Relaxed structures from a DFT study of C on O's site in Ga2O3 (C2/m)

They can include metastable forms and reference structures, such as a clean host or a free molecule. Learned potentials proposed many of the starting structures, and made any amorphous part.

A periodic cell (CGa32O47, charge +2), relaxed in HSE06:
80
Lattice="7.5168 1.5199 -5.6385 -6.1282 7.5993 -0.0024 4.7396 7.5993 5.6432" pbc="T T T"
O 3.471 6.073 -5.23
Ga 5.377 5.9 -4.762
Ga 5.317 2.99 -4.578
O 7.226 3.03 -4.284
O 1.135 7.584 -4.268
Ga 8.231 4.547 -3.99
Ga 2.1 6.057 -3.95
Ga 2.093 9.122 -3.947
O 4.918 1.457 -3.475
O 4.944 4.531 -3.485
O 5.302 8.1 -3.022
O 2.522 3.049 -2.266
O 2.566 6.084 -2.188
O 8.567 7.62 -2.221
O 2.558 9.097 -2.184
O 2.631 12.106 -2.24
C 5.674 8.652 -1.968
Ga 5.309 10.613 -1.77
Ga 5.382 4.509 -1.698
Ga -0.735 6.069 -1.659
Ga -0.689 9.091 -1.709
O 0.259 4.561 -1.375
O 6.513 5.885 -1.379
O 0.274 7.572 -1.407
O 0.285 10.606 -1.433
O 6.376 12.093 -1.375
Ga 2.177 4.571 -1.066
Ga 8.395 6 -1.122
Ga 2.224 1.589 -1.024
Ga 2.191 7.588 -1.043
Ga 8.562 9.1 -1.049
Ga 2.184 10.62 -1.039
Ga 5.848 7.334 -0.528
O 4.072 4.592 -0.364
O -2.029 9.179 -0.416
O 4.086 13.722 -0.373
O 10.304 9.078 -0.331
O 4.078 10.638 -0.343
O -2.018 6.046 -0.243
O 4.012 7.539 -0.168
O 2.01 3.087 0.31
O 8.042 7.646 0.271
O 8.161 10.581 0.3
O 1.949 6.071 0.375
O -4.063 7.574 0.413
O 2.009 9.128 0.354
O 2.062 12.158 0.355
Ga -2.196 7.777 0.962
Ga -2.183 10.753 0.997
Ga 3.918 12.128 1.038
Ga 3.861 9.108 1.082
Ga 4.003 15.146 1.051
Ga 3.754 6.129 1.153
O 5.88 9.054 1.231
O 5.9 6.252 1.267
O -0.32 7.669 1.306
O -0.341 4.537 1.406
O -0.279 10.731 1.358
O 5.827 12.165 1.356
Ga 0.584 6.11 1.634
Ga 0.66 9.178 1.616
Ga 6.805 10.635 1.598
Ga 0.715 12.246 1.637
Ga 7.005 7.681 1.837
O -2.614 9.284 2.084
O 3.594 4.616 2.233
O 3.589 10.617 2.207
O 3.527 13.673 2.197
O 3.517 7.633 2.319
O 1.039 9.058 3.415
O 1.127 12.169 3.441
O 1.247 15.195 3.563
Ga 4.144 7.581 4.021
Ga 4.083 10.614 3.957
Ga -2.051 12.135 3.997
O 5.092 9.114 4.252
O -1.041 13.646 4.273
Ga 0.762 10.597 4.537
Ga 0.828 13.651 4.688
O 2.689 10.558 5.207

A periodic cell (CGa32O47, charge +1, net moment 1 μB), relaxed in HSE06:
80
Lattice="7.5168 1.5199 -5.6385 -6.1282 7.5993 -0.0024 4.7396 7.5993 5.6432" pbc="T T T"
O 3.443 6.09 -5.264
Ga 5.359 3.05 -4.573
Ga 5.312 6.092 -4.554
O 7.249 3.042 -4.288
O 1.113 7.593 -4.268
Ga 8.213 4.569 -3.971
Ga 2.088 6.073 -3.983
Ga 2.088 9.117 -3.966
O 4.988 1.51 -3.438
O 4.957 4.555 -3.429
O 4.996 7.607 -3.356
O 2.517 3.005 -2.237
O 2.521 6.055 -2.206
O 8.621 7.621 -2.18
O 2.505 9.111 -2.19
O 2.546 12.161 -2.206
Ga -0.718 9.104 -1.652
Ga 5.402 4.539 -1.65
Ga -0.717 6.058 -1.644
Ga 5.45 7.557 -1.569
Ga 5.462 10.69 -1.569
O 0.29 4.551 -1.372
O 6.424 6.02 -1.354
O 0.265 10.625 -1.379
O 6.451 12.223 -1.373
O 0.253 7.581 -1.343
Ga 2.154 7.573 -1.068
Ga 2.159 10.649 -1.064
Ga 2.212 1.52 -1.014
Ga 2.185 4.552 -1.037
Ga 8.33 6.06 -1.036
Ga 8.464 9.128 -1.021
C 6.236 9.119 -0.649
O 4.059 4.55 -0.357
O 10.278 9.121 -0.363
O 4.098 13.672 -0.361
O -2.049 6.088 -0.335
O 3.993 7.571 -0.339
O -2.048 9.115 -0.334
O 4.005 10.654 -0.343
O 2.037 3.031 0.364
O 2 6.072 0.377
O -4.088 7.601 0.371
O 8.238 7.57 0.376
O 1.939 9.117 0.366
O 8.242 10.664 0.369
O 2.022 12.163 0.381
O 6.041 9.117 0.785
Ga 3.898 6.08 1.038
Ga 3.749 9.115 0.99
Ga 3.914 12.149 1.043
Ga -2.226 7.598 1.094
Ga -2.222 10.641 1.082
Ga 3.968 15.177 1.068
O 5.847 12.145 1.341
O -0.302 4.556 1.381
O 5.829 6.09 1.365
O -0.322 10.659 1.386
O -0.339 7.592 1.474
Ga 6.906 7.527 1.638
Ga 6.912 10.703 1.636
Ga 0.672 6.076 1.669
Ga 0.623 9.127 1.676
Ga 0.682 12.16 1.669
O 3.554 4.585 2.212
O 3.653 7.638 2.194
O 3.666 10.591 2.192
O 3.593 13.658 2.215
O -2.51 9.117 2.28
O 1.116 9.113 3.447
O 1.197 12.175 3.432
O 1.134 15.229 3.406
Ga 4.096 7.609 3.976
Ga 4.053 10.633 3.989
Ga -2.087 12.185 3.978
O 5.074 9.128 4.215
O -1.071 13.686 4.261
Ga 0.837 10.668 4.6
Ga 0.823 13.679 4.607
O 2.719 10.643 5.277

A periodic cell (CGa32O47), relaxed in HSE06:
80
Lattice="7.5168 1.5199 -5.6385 -6.1282 7.5993 -0.0024 4.7396 7.5993 5.6432" pbc="T T T"
O 3.436 6.113 -5.278
Ga 5.34 3.057 -4.581
Ga 5.314 6.098 -4.569
O 7.238 3.044 -4.29
O 1.103 7.6 -4.274
Ga 8.206 4.572 -3.979
Ga 2.081 6.075 -3.999
Ga 2.082 9.121 -3.978
O 4.984 1.515 -3.434
O 4.988 4.575 -3.424
O 4.987 7.608 -3.383
O 2.484 2.994 -2.252
O 2.506 6.055 -2.219
O 8.718 7.591 -2.197
O 2.504 9.111 -2.203
O 2.531 12.161 -2.212
Ga 5.425 4.563 -1.65
Ga -0.714 9.112 -1.655
Ga -0.703 6.059 -1.642
Ga 5.463 7.621 -1.588
Ga 5.469 10.629 -1.588
O 0.292 4.545 -1.369
O 6.427 6.052 -1.363
O 0.269 10.632 -1.377
O 6.445 12.2 -1.404
O 0.259 7.589 -1.334
Ga 2.186 4.544 -1.055
Ga 2.165 7.576 -1.068
Ga 2.168 10.649 -1.062
Ga 2.188 1.512 -1.031
Ga 8.334 6.074 -1.034
Ga 8.339 9.129 -1.047
C 6.384 9.121 -0.766
O 4.06 4.54 -0.377
O -2.05 6.106 -0.352
O 4 7.552 -0.359
O -2.055 9.113 -0.352
O 10.209 9.123 -0.362
O 4.008 10.666 -0.361
O 4.111 13.649 -0.364
O 2.029 3.027 0.352
O 2.004 6.067 0.365
O 8.255 7.471 0.425
O -4.095 7.604 0.357
O 1.974 9.111 0.358
O 8.261 10.765 0.412
O 2.02 12.147 0.379
O 6.032 9.114 0.768
Ga 3.899 6.078 1.025
Ga 3.828 9.114 0.954
Ga 3.923 12.146 1.027
Ga -2.218 7.6 1.083
Ga -2.217 10.631 1.068
Ga 3.948 15.176 1.063
O 5.847 12.147 1.332
O -0.295 4.569 1.372
O 5.816 6.078 1.358
O -0.311 10.647 1.369
O -0.319 7.599 1.493
Ga 6.874 7.541 1.611
Ga 6.888 10.68 1.607
Ga 0.696 6.075 1.684
Ga 0.669 9.133 1.683
Ga 0.679 12.16 1.662
O 3.562 4.571 2.192
O 3.666 7.64 2.174
O 3.695 10.586 2.175
O 3.627 13.644 2.222
O -2.53 9.118 2.251
O 1.206 9.148 3.431
O 1.181 12.183 3.428
O 1.105 15.228 3.391
Ga 4.025 7.599 3.975
Ga 4.047 10.63 3.974
Ga -2.09 12.164 3.963
O 5.035 9.108 4.231
O -1.105 13.688 4.256
Ga 0.83 10.66 4.598
Ga 0.802 13.687 4.592
O 2.729 10.678 5.273

A periodic cell (CGa32O47, charge -1, net moment 1 μB), relaxed in HSE06:
80
Lattice="7.5168 1.5199 -5.6385 -6.1282 7.5993 -0.0024 4.7396 7.5993 5.6432" pbc="T T T"
O 3.417 6.089 -5.278
Ga 5.317 3.049 -4.568
Ga 5.312 6.08 -4.577
O 7.228 3.042 -4.251
O 1.099 7.597 -4.255
Ga 8.213 4.565 -3.958
Ga 2.084 6.072 -3.975
Ga 2.083 9.119 -3.962
O 4.983 1.514 -3.415
O 4.975 4.562 -3.411
O 4.908 7.566 -3.436
O 2.532 3.028 -2.199
O 2.516 6.063 -2.195
O 8.82 7.538 -2.201
O 2.52 9.109 -2.185
O 2.537 12.152 -2.187
Ga 5.429 4.542 -1.64
Ga -0.702 6.065 -1.632
Ga 5.448 7.594 -1.644
Ga -0.704 9.104 -1.638
Ga 5.449 10.653 -1.649
O 0.278 4.543 -1.356
O 6.42 6.033 -1.359
O 0.283 10.619 -1.354
O 6.424 12.217 -1.391
O 0.28 7.587 -1.34
C 6.486 9.123 -1.343
Ga 8.367 9.123 -1.064
Ga 2.187 1.513 -1.037
Ga 2.183 4.548 -1.035
Ga 8.321 6.078 -1.019
Ga 2.191 7.585 -1.029
Ga 2.194 10.637 -1.026
O 4.075 4.54 -0.356
O -2.044 6.091 -0.343
O 4.049 7.555 -0.345
O -2.05 9.112 -0.35
O 10.211 9.121 -0.337
O 4.054 10.665 -0.345
O 4.1 13.661 -0.334
O 2.018 3.04 0.359
O 2.012 6.062 0.375
O 8.209 7.522 0.427
O -4.104 7.602 0.368
O 2.028 9.111 0.375
O 8.211 10.713 0.418
O 2.024 12.154 0.389
Ga 3.911 6.08 1.044
Ga 3.929 9.117 1.028
Ga 3.929 12.149 1.049
Ga -2.218 7.596 1.101
Ga -2.208 10.635 1.054
Ga 3.928 15.18 1.075
O -0.293 4.567 1.404
O 5.822 6.072 1.393
O -0.291 7.601 1.437
O 5.846 9.11 1.368
O -0.294 10.629 1.391
O 5.843 12.151 1.378
Ga 0.707 6.075 1.711
Ga 6.828 7.583 1.66
Ga 0.714 9.125 1.705
Ga 6.833 10.633 1.657
Ga 0.685 12.156 1.682
O 3.576 4.563 2.197
O 3.579 7.604 2.204
O -2.611 9.149 2.195
O 3.602 10.633 2.206
O 3.61 13.657 2.234
O 1.305 9.189 3.434
O 1.174 12.177 3.449
O 1.147 15.198 3.443
Ga 4.018 7.606 3.979
Ga 4.018 10.631 3.984
Ga -2.111 12.18 3.976
O 5.014 9.116 4.277
O -1.114 13.695 4.272
Ga 0.803 10.646 4.611
Ga 0.801 13.684 4.609
O 2.714 10.666 5.31

A periodic cell (CGa32O47, charge -2), relaxed in HSE06:
80
Lattice="7.5168 1.5199 -5.6385 -6.1282 7.5993 -0.0024 4.7396 7.5993 5.6432" pbc="T T T"
O 3.433 6.131 -5.265
Ga 5.318 3.073 -4.561
Ga 5.324 6.114 -4.553
O 1.091 7.577 -4.289
O 7.222 3.035 -4.241
Ga 8.215 4.563 -3.992
Ga 2.057 6.024 -4.016
Ga 2.075 9.1 -3.997
O 5.005 1.518 -3.423
O 5.038 4.6 -3.402
O 5.015 7.612 -3.378
O 2.505 3.009 -2.301
O 2.506 6.05 -2.24
O 8.777 7.544 -2.219
O 2.508 9.097 -2.219
O 2.521 12.157 -2.213
Ga 5.455 4.578 -1.632
Ga -0.686 6.054 -1.629
Ga 5.552 7.709 -1.553
Ga -0.696 9.112 -1.646
Ga 5.541 10.606 -1.595
O 0.3 4.531 -1.376
O 0.288 7.588 -1.354
O 0.288 10.631 -1.356
O 6.458 12.232 -1.408
O 6.439 6.07 -1.346
Ga 2.189 1.519 -1.13
Ga 2.21 4.505 -1.119
Ga 2.204 7.569 -1.065
Ga 8.353 9.147 -1.143
Ga 2.205 10.634 -1.061
Ga 8.331 6.081 -1.016
C 6.492 9.18 -0.852
O 4.072 4.533 -0.385
O -2.047 9.112 -0.366
O 10.173 9.117 -0.358
O 4.024 10.668 -0.358
O 4.108 13.648 -0.364
O -2.025 6.105 -0.336
O 4.025 7.546 -0.349
O 2.029 3.021 0.335
O 2.004 6.043 0.332
O 2.011 9.113 0.346
O -4.088 7.594 0.365
O 2.008 12.155 0.374
O 8.234 7.416 0.482
O 8.275 10.849 0.451
Ga 3.875 6.078 1.027
Ga 3.889 9.103 1.02
Ga -2.218 10.624 1.044
Ga 3.905 12.134 1.033
Ga -2.209 7.609 1.108
Ga 3.914 15.173 1.076
O 5.816 12.107 1.324
O -0.274 4.572 1.367
O 5.78 6.073 1.379
O -0.271 7.616 1.418
Ga 6.754 10.515 1.443
O -0.298 10.652 1.367
Ga 6.776 7.61 1.586
Ga 0.718 6.082 1.675
Ga 0.713 9.149 1.678
O 5.66 9.058 1.749
Ga 0.681 12.18 1.673
O 3.56 4.553 2.182
O 3.469 7.573 2.21
O -2.538 9.144 2.228
O 3.529 10.637 2.206
O 3.656 13.636 2.236
O 1.291 9.213 3.409
O 1.168 12.203 3.441
O 1.154 15.183 3.41
Ga 3.995 7.606 3.964
Ga 4.037 10.622 3.961
Ga -2.1 12.173 3.957
O -1.118 13.703 4.254
O 4.983 9.1 4.37
Ga 0.84 10.672 4.617
Ga 0.809 13.707 4.597
O 2.741 10.709 5.293

A periodic cell (CGa32O47, charge +4), relaxed in DD-RSH-CAM:
80
Lattice="7.5168 1.5199 -5.6385 -6.1282 7.5993 -0.0024 4.7396 7.5993 5.6432" pbc="T T T"
O 3.464 5.971 -5.304
Ga 5.307 5.991 -4.626
Ga 5.521 2.966 -4.457
O 7.363 2.976 -4.285
O 1.184 7.53 -4.236
Ga 2.188 6.021 -3.97
Ga 8.258 4.53 -3.936
Ga 2.174 9.037 -3.934
O 5.042 1.45 -3.471
O 4.969 7.527 -3.518
O 5.032 4.46 -3.427
O 8.568 7.531 -2.278
O 2.823 6.128 -2.182
O 2.453 12.159 -2.159
O 2.537 3.061 -2.078
O 2.54 9.056 -2.144
Ga 4.744 7.019 -1.837
Ga -0.716 5.976 -1.72
Ga -0.713 9.003 -1.661
Ga 5.462 4.397 -1.629
O 0.331 4.436 -1.515
Ga 5.431 10.637 -1.514
O 6.25 6.039 -1.417
O 0.27 7.479 -1.403
O 0.293 10.502 -1.369
O 6.401 12.192 -1.367
Ga 8.742 8.999 -1.215
Ga 8.194 6.072 -1.053
Ga 2.166 10.614 -1.063
Ga 2.091 7.587 -0.97
Ga 2.298 1.512 -0.924
Ga 2.328 4.543 -0.874
O -2.018 5.965 -0.407
O 10.378 9.134 -0.379
O 4.081 13.708 -0.39
O 4.157 4.565 -0.298
O 4.028 7.612 -0.289
O -1.992 9.073 -0.31
O 3.996 10.628 -0.309
C 6.595 9.839 0.038
O 7.75 10.242 0.19
O 8.23 7.602 0.264
O 2.026 6.04 0.351
O -4.024 7.573 0.383
O 1.96 9.088 0.42
O 2.013 12.157 0.36
O 2.132 3.015 0.484
Ga 3.887 12.246 0.923
Ga 3.757 9.084 1.004
Ga 4.04 15.135 1.038
Ga 4.011 6.086 1.111
Ga -2.186 7.57 1.067
O 6.04 9.257 1.081
O -0.296 4.453 1.242
Ga -2.166 10.62 1.175
O 5.924 6.151 1.392
O -0.317 7.534 1.367
O -0.292 10.65 1.406
O 5.802 12.211 1.36
Ga 0.62 5.997 1.579
Ga 7.052 7.562 1.671
Ga 0.579 9.085 1.658
Ga 0.684 12.172 1.653
O 3.646 4.6 2.237
O 3.714 7.636 2.235
O 3.539 13.661 2.167
O -2.41 9.034 2.336
O 3.947 10.553 2.269
Ga 5.865 10.819 2.489
O 1.059 9.06 3.435
O 1.224 12.127 3.402
O 1.156 15.243 3.45
Ga 4.269 7.606 3.98
Ga -2.069 12.198 4.004
O 5.137 9.193 4.218
Ga 3.912 10.567 4.175
O -0.999 13.657 4.293
Ga 0.743 10.68 4.496
Ga 0.887 13.657 4.583
O 2.552 10.425 5.332

A periodic cell (CGa32O47, charge +3, net moment 1 μB), relaxed in DD-RSH-CAM:
80
Lattice="7.5168 1.5199 -5.6385 -6.1282 7.5993 -0.0024 4.7396 7.5993 5.6432" pbc="T T T"
O 3.491 6.054 -5.232
Ga 5.389 5.855 -4.822
Ga 5.326 2.972 -4.587
O 7.243 3.007 -4.281
O 1.206 7.579 -4.251
Ga 8.223 4.535 -3.998
Ga 2.137 6.036 -3.946
Ga 2.136 9.125 -3.933
O 4.958 1.429 -3.5
O 4.987 4.514 -3.507
O 5.194 8.04 -2.987
O 2.476 3.044 -2.285
O 2.535 6.084 -2.174
O 8.554 7.609 -2.24
O 2.539 9.105 -2.157
O 2.616 12.1 -2.242
C 5.554 8.596 -2.024
Ga 5.183 10.726 -1.79
Ga 5.382 4.536 -1.718
Ga -0.709 6.072 -1.673
Ga -0.674 9.109 -1.735
O 0.263 4.562 -1.37
O 6.487 5.932 -1.385
O 0.265 7.587 -1.388
O 0.273 10.628 -1.433
O 6.337 12.1 -1.383
Ga 2.181 4.562 -1.071
Ga 8.381 6.006 -1.138
Ga 8.563 9.082 -1.057
Ga 2.213 1.608 -1.039
Ga 2.173 7.589 -1.038
Ga 2.149 10.625 -1.017
O -2.029 9.19 -0.461
O 4.065 4.582 -0.389
Ga 5.886 7.304 -0.38
O 4.051 10.639 -0.357
O 4.066 13.757 -0.38
O -2.016 6.035 -0.282
O 10.29 9.049 -0.335
O 4.053 7.546 -0.154
O 7.861 7.675 0.181
O 2.029 3.081 0.323
O 8.168 10.583 0.305
O 1.957 6.087 0.385
O -4.024 7.558 0.437
O 2.007 9.11 0.382
O 2.066 12.165 0.363
Ga -2.165 7.787 0.835
Ga -2.167 10.766 0.977
Ga 3.921 12.139 1.042
Ga 3.846 9.095 1.102
Ga 4.12 15.141 1.057
Ga 3.721 6.136 1.164
O 5.871 9.035 1.223
O 5.927 6.243 1.316
O -0.357 7.628 1.333
O -0.272 10.711 1.336
O 5.837 12.172 1.334
O -0.345 4.523 1.389
Ga 0.581 6.083 1.625
Ga 0.629 9.148 1.618
Ga 6.787 10.63 1.574
Ga 0.711 12.221 1.643
Ga 7.015 7.688 1.873
O -2.536 9.244 2.057
O 3.639 4.616 2.225
O 3.642 10.621 2.194
O 3.578 13.692 2.18
O 3.545 7.628 2.332
O 0.966 9.033 3.418
O 1.079 12.148 3.447
O 1.219 15.199 3.589
Ga 4.097 10.617 3.947
Ga 4.149 7.587 4.036
Ga -2.052 12.169 4
O 5.084 9.116 4.275
O -1.046 13.657 4.308
Ga 0.737 10.572 4.535
Ga 0.823 13.632 4.692
O 2.69 10.534 5.17

A periodic cell (CGa32O47, charge +2), relaxed in DD-RSH-CAM:
80
Lattice="7.5168 1.5199 -5.6385 -6.1282 7.5993 -0.0024 4.7396 7.5993 5.6432" pbc="T T T"
O 3.479 6.069 -5.226
Ga 5.382 5.887 -4.79
Ga 5.331 2.984 -4.581
O 7.24 3.025 -4.282
O 1.151 7.582 -4.266
Ga 8.229 4.548 -3.994
Ga 2.105 6.054 -3.951
Ga 2.102 9.119 -3.943
O 4.973 1.456 -3.475
O 4.988 4.523 -3.495
O 5.3 8.128 -3.034
O 2.488 3.044 -2.268
O 2.52 6.08 -2.179
O 8.541 7.62 -2.216
O 2.521 9.097 -2.17
O 2.596 12.112 -2.238
C 5.651 8.659 -1.972
Ga 5.292 10.636 -1.777
Ga 5.391 4.502 -1.706
Ga -0.72 6.065 -1.659
Ga -0.682 9.088 -1.704
O 0.257 4.556 -1.364
O 6.508 5.875 -1.354
O 0.267 7.571 -1.391
O 0.279 10.603 -1.418
O 6.368 12.099 -1.376
Ga 2.171 4.563 -1.061
Ga 8.389 6.004 -1.108
Ga 2.222 1.589 -1.028
Ga 2.174 7.585 -1.034
Ga 8.569 9.094 -1.037
Ga 2.176 10.625 -1.03
Ga 5.808 7.315 -0.537
O 4.064 4.579 -0.386
O -2.037 9.167 -0.431
O 4.062 10.648 -0.356
O 4.084 13.731 -0.384
O -2.024 6.036 -0.268
O 10.306 9.078 -0.337
O 3.992 7.532 -0.157
O 2.018 3.087 0.315
O 8.054 7.653 0.281
O 8.174 10.582 0.312
O 1.948 6.067 0.395
O -4.05 7.569 0.427
O 2.018 9.131 0.374
O 2.071 12.165 0.371
Ga -2.19 7.786 0.959
Ga -2.175 10.764 0.986
Ga 3.928 12.127 1.032
Ga 3.862 9.108 1.083
Ga 4.023 15.144 1.052
Ga 3.737 6.138 1.161
O 5.881 9.058 1.221
O 5.903 6.258 1.252
O -0.315 7.667 1.294
O -0.271 10.727 1.344
O 5.841 12.165 1.341
O -0.341 4.535 1.394
Ga 0.571 6.106 1.641
Ga 0.654 9.174 1.621
Ga 6.804 10.634 1.592
Ga 0.705 12.246 1.63
Ga 6.989 7.682 1.823
O -2.576 9.299 2.073
O 3.64 4.625 2.228
O 3.637 10.618 2.201
O 3.582 13.669 2.194
O 3.557 7.636 2.328
O 1.006 9.049 3.422
O 1.085 12.166 3.437
O 1.197 15.197 3.552
Ga 4.156 7.587 4.032
Ga 4.091 10.613 3.954
Ga -2.044 12.147 4
O 5.087 9.119 4.277
O -1.046 13.652 4.298
Ga 0.753 10.589 4.535
Ga 0.827 13.652 4.687
O 2.687 10.559 5.189

A periodic cell (CGa32O47, charge +1, net moment 1 μB), relaxed in DD-RSH-CAM:
80
Lattice="7.5168 1.5199 -5.6385 -6.1282 7.5993 -0.0024 4.7396 7.5993 5.6432" pbc="T T T"
O 3.45 6.084 -5.255
Ga 5.369 3.051 -4.576
Ga 5.318 6.09 -4.564
O 7.255 3.043 -4.287
O 1.122 7.593 -4.28
Ga 8.208 4.569 -3.976
Ga 2.083 6.073 -3.986
Ga 2.083 9.117 -3.969
O 5.032 1.51 -3.443
O 4.999 4.556 -3.432
O 5.032 7.604 -3.363
O 2.483 3.008 -2.241
O 2.483 6.056 -2.204
O 8.583 7.623 -2.177
O 2.464 9.11 -2.186
O 2.505 12.164 -2.203
Ga -0.711 9.102 -1.652
Ga 5.41 4.534 -1.649
Ga -0.709 6.057 -1.642
Ga 5.442 7.549 -1.567
Ga 5.452 10.697 -1.565
O 0.285 4.55 -1.359
O 0.258 10.622 -1.362
O 6.439 12.224 -1.358
O 6.412 6.018 -1.34
O 0.251 7.58 -1.339
Ga 2.145 7.572 -1.061
Ga 2.15 10.652 -1.061
Ga 2.211 1.522 -1.015
Ga 2.18 4.553 -1.034
Ga 8.322 6.064 -1.031
Ga 8.483 9.126 -1.016
C 6.223 9.118 -0.627
O 4.053 4.557 -0.37
O 10.281 9.119 -0.374
O 4.091 13.671 -0.372
O -2.055 6.088 -0.347
O 3.98 7.57 -0.346
O -2.054 9.116 -0.348
O 3.99 10.657 -0.349
O 2.045 3.033 0.372
O 2.005 6.07 0.39
O -4.078 7.601 0.38
O 8.252 7.573 0.388
O 1.944 9.119 0.381
O 8.256 10.658 0.38
O 2.027 12.168 0.389
O 6.043 9.117 0.794
Ga 3.901 6.085 1.034
Ga 3.743 9.116 0.987
Ga 3.918 12.145 1.039
Ga -2.22 7.599 1.091
Ga -2.217 10.644 1.071
Ga 3.977 15.171 1.068
O 5.855 12.144 1.331
O -0.297 4.556 1.372
O 5.835 6.092 1.352
O -0.332 7.591 1.435
O -0.319 10.66 1.377
Ga 6.904 7.529 1.63
Ga 6.91 10.702 1.627
Ga 0.663 6.077 1.668
Ga 0.61 9.125 1.674
Ga 0.674 12.162 1.665
O 3.598 4.587 2.208
O 3.692 7.644 2.194
O 3.701 10.588 2.19
O 3.635 13.652 2.213
O -2.475 9.122 2.274
O 1.152 12.172 3.434
O 1.096 15.228 3.404
O 1.073 9.107 3.45
Ga 4.113 7.612 3.978
Ga 4.062 10.631 3.99
Ga -2.079 12.19 3.981
O 5.068 9.13 4.252
O -1.072 13.688 4.273
Ga 0.83 10.664 4.603
Ga 0.822 13.678 4.61
O 2.711 10.639 5.262

A periodic cell (CGa32O47), relaxed in DD-RSH-CAM:
80
Lattice="7.5168 1.5199 -5.6385 -6.1282 7.5993 -0.0024 4.7396 7.5993 5.6432" pbc="T T T"
O 3.441 6.112 -5.266
Ga 5.347 3.058 -4.584
Ga 5.32 6.097 -4.578
O 7.242 3.044 -4.292
O 1.11 7.598 -4.287
Ga 8.199 4.571 -3.982
Ga 2.074 6.074 -4
Ga 2.075 9.12 -3.98
O 5.025 1.513 -3.439
O 5.03 4.577 -3.429
O 5.027 7.607 -3.391
O 2.45 2.997 -2.252
O 2.47 6.056 -2.216
O 8.675 7.589 -2.197
O 2.465 9.11 -2.198
O 2.492 12.161 -2.208
Ga 5.431 4.558 -1.65
Ga -0.707 9.11 -1.655
Ga -0.696 6.059 -1.641
Ga 5.461 7.613 -1.586
Ga 5.465 10.635 -1.584
O 0.287 4.545 -1.358
O 0.263 10.629 -1.363
O 6.436 12.202 -1.388
O 6.417 6.047 -1.349
O 0.257 7.588 -1.332
Ga 2.159 7.575 -1.061
Ga 2.161 10.651 -1.057
Ga 2.186 1.514 -1.031
Ga 2.182 4.545 -1.05
Ga 8.327 6.074 -1.028
Ga 8.348 9.128 -1.044
C 6.382 9.121 -0.748
O 4.054 4.546 -0.39
O -2.055 6.106 -0.363
O 3.993 7.556 -0.365
O -2.06 9.114 -0.366
O 10.205 9.121 -0.373
O 3.998 10.664 -0.366
O 4.104 13.646 -0.376
O 2.035 3.028 0.361
O 2.011 6.066 0.377
O 8.265 7.463 0.439
O -4.089 7.604 0.366
O 1.981 9.113 0.37
O 8.271 10.772 0.426
O 2.026 12.147 0.389
O 6.038 9.115 0.777
Ga 3.903 6.083 1.02
Ga 3.826 9.115 0.952
Ga 3.928 12.144 1.022
Ga -2.211 7.601 1.077
Ga -2.213 10.634 1.058
Ga 3.954 15.17 1.061
O 5.821 6.079 1.345
O 5.854 12.147 1.321
O -0.29 4.568 1.36
O -0.309 10.649 1.36
O -0.31 7.599 1.457
Ga 6.871 7.542 1.605
Ga 6.884 10.681 1.601
Ga 0.686 6.075 1.678
Ga 0.658 9.133 1.677
Ga 0.672 12.16 1.658
O 3.604 4.574 2.188
O 3.703 7.643 2.175
O -2.49 9.122 2.244
O 3.731 10.585 2.173
O 3.666 13.639 2.22
O 1.16 9.147 3.432
O 1.136 12.183 3.43
O 1.066 15.227 3.392
Ga 4.039 7.604 3.978
Ga 4.057 10.629 3.976
Ga -2.084 12.168 3.966
O 5.03 9.11 4.261
O -1.109 13.69 4.267
Ga 0.825 10.659 4.604
Ga 0.799 13.686 4.597
O 2.722 10.677 5.259

A periodic cell (CGa32O47, charge -1, net moment 1 μB), relaxed in DD-RSH-CAM:
80
Lattice="7.5168 1.5199 -5.6385 -6.1282 7.5993 -0.0024 4.7396 7.5993 5.6432" pbc="T T T"
O 3.421 6.089 -5.269
Ga 5.32 3.05 -4.573
Ga 5.316 6.078 -4.588
O 7.231 3.04 -4.259
O 1.104 7.596 -4.266
Ga 8.206 4.563 -3.959
Ga 2.077 6.07 -3.977
Ga 2.076 9.117 -3.964
O 5.022 1.511 -3.42
O 5.018 4.562 -3.414
O 4.954 7.563 -3.445
O 2.493 3.03 -2.197
O 2.48 6.064 -2.191
O 8.781 7.533 -2.201
O 2.484 9.108 -2.183
O 2.5 12.148 -2.183
Ga 5.435 4.535 -1.639
Ga -0.695 6.066 -1.633
Ga 5.442 7.584 -1.642
Ga -0.698 9.102 -1.64
Ga 5.443 10.658 -1.646
O 6.413 6.028 -1.35
O 6.414 12.218 -1.38
O 0.275 4.546 -1.345
O 0.276 7.587 -1.333
C 6.48 9.12 -1.315
O 0.279 10.616 -1.343
Ga 8.376 9.122 -1.063
Ga 2.185 1.517 -1.031
Ga 2.18 4.546 -1.03
Ga 8.316 6.077 -1.013
Ga 2.187 7.585 -1.022
Ga 2.19 10.635 -1.018
O 4.071 4.541 -0.366
O -2.047 6.092 -0.356
O -2.053 9.112 -0.365
O 4.038 7.548 -0.349
O 10.207 9.121 -0.349
O 4.043 10.67 -0.348
O 4.096 13.657 -0.346
O 2.021 3.042 0.371
O 2.018 6.06 0.382
O 8.219 7.512 0.442
O -4.098 7.602 0.378
O 2.032 9.111 0.385
O 8.221 10.721 0.433
O 2.026 12.154 0.397
Ga 3.914 6.083 1.042
Ga 3.932 9.118 1.027
Ga -2.206 10.638 1.044
Ga 3.93 12.148 1.044
Ga -2.213 7.598 1.095
Ga 3.932 15.175 1.07
O -0.288 4.565 1.391
O 5.827 6.075 1.381
O -0.285 7.601 1.42
O 5.848 9.111 1.373
O -0.291 10.634 1.38
O 5.846 12.15 1.368
Ga 0.7 6.073 1.704
Ga 6.824 7.587 1.657
Ga 0.705 9.127 1.699
Ga 6.829 10.635 1.653
Ga 0.679 12.159 1.679
O 3.616 4.564 2.195
O 3.616 7.607 2.206
O -2.566 9.154 2.187
O 3.638 10.632 2.207
O 3.649 13.655 2.231
O 1.265 9.192 3.432
O 1.105 15.2 3.447
O 1.129 12.179 3.453
Ga 4.029 7.608 3.983
Ga 4.029 10.634 3.988
Ga -2.103 12.185 3.978
O 5.011 9.118 4.293
O -1.117 13.698 4.283
Ga 0.798 10.646 4.616
Ga 0.799 13.685 4.615
O 2.71 10.669 5.298
